Relaxed structures: TaNb2

Films of TaNb2 with (001) faces were cut to different thicknesses. Each has the bulk's composition, and bare surfaces. The in-plane lattice was held at the bulk's, and all atoms relaxed.

TaNb2 (I4/mmm), relaxed in r2SCAN:
{"group": "I4/mmm", "cell": {"a": 3.303, "c": 9.915}, "sites": [["Nb", "4e", 0, 0, 0.3318], ["Ta", "2a", 0, 0, 0]]}

TaNb2 (I4/mmm), relaxed in r2SCAN+SOC:
{"group": "I4/mmm", "cell": {"a": 3.302, "c": 9.913}, "sites": [["Nb", "4e", 0, 0, 0.3318], ["Ta", "2a", 0, 0, 0]]}

The (001) surface of TaNb2 (I4/mmm), 4.9 Å film, relaxed in r2SCAN:
3
Lattice="3.3029 0 0 0 3.3029 0 0 0 16.3111" pbc="T T F"
Nb 0 0 6.717
Ta 1.651 1.651 8.156
Nb 0 0 9.594

The (001) surface of TaNb2 (I4/mmm), 4.9 Å film, relaxed in PBEsol:
3
Lattice="3.2707 0 0 0 3.2707 0 0 0 16.3111" pbc="T T F"
Nb 0 0 6.716
Ta 1.635 1.635 8.156
Nb 0 0 9.595

The (001) surface of TaNb2 (I4/mmm), 4.9 Å film, relaxed in r2SCAN+SOC:
3
Lattice="3.3024 0 0 0 3.3024 0 0 0 16.3111" pbc="T T F"
Nb 0 0 6.715
Ta 1.651 1.651 8.156
Nb 0 0 9.596

The (001) surface of TaNb2 (I4/mmm), 9.8 Å film, relaxed in r2SCAN:
6
Lattice="3.3029 0 0 0 3.3029 0 0 0 21.2352" pbc="T T F"
Nb 0 0 6.634
Ta 1.651 1.651 8.118
Nb 0 0 9.75
Nb 1.651 1.651 11.485
Ta 0 0 13.117
Nb 1.651 1.651 14.601

The (001) surface of TaNb2 (I4/mmm), 9.8 Å film, relaxed in PBEsol:
6
Lattice="3.2707 0 0 0 3.2707 0 0 0 21.2352" pbc="T T F"
Nb 0 0 6.652
Ta 1.635 1.635 8.139
Nb 0 0 9.756
Nb 1.635 1.635 11.479
Ta 0 0 13.096
Nb 1.635 1.635 14.583

The (001) surface of TaNb2 (I4/mmm), 9.8 Å film, relaxed in r2SCAN+SOC:
6
Lattice="3.3024 0 0 0 3.3024 0 0 0 21.2352" pbc="T T F"
Nb 0 0 6.634
Ta 1.651 1.651 8.12
Nb 0 0 9.752
Nb 1.651 1.651 11.484
Ta 0 0 13.115
Nb 1.651 1.651 14.601

The (001) surface of TaNb2 (I4/mmm), 14.8 Å film, relaxed in r2SCAN:
9
Lattice="3.3029 0 0 0 3.3029 0 0 0 26.1593" pbc="T T F"
Nb 0 0 6.628
Ta 1.651 1.651 8.098
Nb 0 0 9.744
Nb 1.651 1.651 11.44
Ta 0 0 13.08
Nb 1.651 1.651 14.72
Nb 0 0 16.415
Ta 1.651 1.651 18.061
Nb 0 0 19.532

The (001) surface of TaNb2 (I4/mmm), 14.8 Å film, relaxed in PBEsol:
9
Lattice="3.2707 0 0 0 3.2707 0 0 0 26.1593" pbc="T T F"
Nb 0 0 6.661
Ta 1.635 1.635 8.136
Nb 0 0 9.769
Nb 1.635 1.635 11.453
Ta 0 0 13.08
Nb 1.635 1.635 14.706
Nb 0 0 16.39
Ta 1.635 1.635 18.023
Nb 0 0 19.499

The (001) surface of TaNb2 (I4/mmm), 14.8 Å film, relaxed in r2SCAN+SOC:
9
Lattice="3.3024 0 0 0 3.3024 0 0 0 26.1593" pbc="T T F"
Nb 0 0 6.628
Ta 1.651 1.651 8.1
Nb 0 0 9.746
Nb 1.651 1.651 11.439
Ta 0 0 13.08
Nb 1.651 1.651 14.72
Nb 0 0 16.413
Ta 1.651 1.651 18.059
Nb 0 0 19.531

The (001) surface of TaNb2 (I4/mmm), 19.7 Å film, relaxed in r2SCAN:
12
Lattice="3.3029 0 0 0 3.3029 0 0 0 31.0834" pbc="T T F"
Nb 0 0 6.607
Ta 1.651 1.651 8.074
Nb 0 0 9.726
Nb 1.651 1.651 11.416
Ta 0 0 13.045
Nb 1.651 1.651 14.712
Nb 0 0 16.371
Ta 1.651 1.651 18.039
Nb 0 0 19.668
Nb 1.651 1.651 21.357
Ta 0 0 23.009
Nb 1.651 1.651 24.476

The (001) surface of TaNb2 (I4/mmm), 19.7 Å film, relaxed in PBEsol:
12
Lattice="3.2707 0 0 0 3.2707 0 0 0 31.0834" pbc="T T F"
Nb 0 0 6.657
Ta 1.635 1.635 8.131
Nb 0 0 9.77
Nb 1.635 1.635 11.446
Ta 0 0 13.064
Nb 1.635 1.635 14.72
Nb 0 0 16.363
Ta 1.635 1.635 18.019
Nb 0 0 19.637
Nb 1.635 1.635 21.313
Ta 0 0 22.952
Nb 1.635 1.635 24.426

The (001) surface of TaNb2 (I4/mmm), 19.7 Å film, relaxed in r2SCAN+SOC:
12
Lattice="3.3024 0 0 0 3.3024 0 0 0 31.0834" pbc="T T F"
Nb 0 0 6.608
Ta 1.651 1.651 8.078
Nb 0 0 9.73
Nb 1.651 1.651 11.417
Ta 0 0 13.047
Nb 1.651 1.651 14.714
Nb 0 0 16.37
Ta 1.651 1.651 18.036
Nb 0 0 19.666
Nb 1.651 1.651 21.353
Ta 0 0 23.005
Nb 1.651 1.651 24.475
